Relaxed structures: Ba2ScNbO6

The amount of Cl in Ba2ScNbO6 was varied, by putting it in place of one O atom in cells of 20 and 10 atoms. In each cell the atoms and the lattice relaxed.

Cl substituting for O in Ba2ScNbO6 (Fm-3m), 8.33% Cl, relaxed in PBEsol (Quantum ESPRESSO):
20
Lattice="0 -4.1092 -4.1092 0 -4.1092 4.1092 -8.6239 0 0" pbc="T T T"
O -0.051 -4.109 -2.117
Ba -6.447 -2.055 -2.055
Ba -2.179 -2.055 -2.055
O -4.272 -4.109 -2.013
O -0.051 -6.226 0
O -4.272 -6.122 0
O -6.38 -4.109 0
Nb -4.288 -4.109 0
O -2.238 -4.109 0
Sc -0.013 -4.109 0
O -4.272 -2.096 0
O -0.051 -1.992 0
Cl -6.455 0 0
Sc -4.084 0 0
O -2.131 0 0
Nb -0.237 0 0
O -4.272 -4.109 2.013
O -0.051 -4.109 2.117
Ba -6.447 -2.055 2.055
Ba -2.179 -2.055 2.055

Cl substituting for O in Ba2ScNbO6 (Fm-3m), 16.7% Cl, relaxed in PBEsol (Quantum ESPRESSO):
10
Lattice="0.0107 4.1428 4.1421 4.4743 0.0163 4.1375 4.4742 4.1381 0.0164" pbc="T T T"
O 4.268 4.122 2.024
Ba 2.225 2.227 2.23
O 6.731 4.016 4.017
O 4.271 2.02 4.125
Sc 4.701 4.124 4.127
Nb 8.7 4.13 4.133
O 4.609 6.261 4.143
Cl 2.228 4.335 4.342
Ba 6.689 6.166 6.172
O 4.612 4.14 6.264
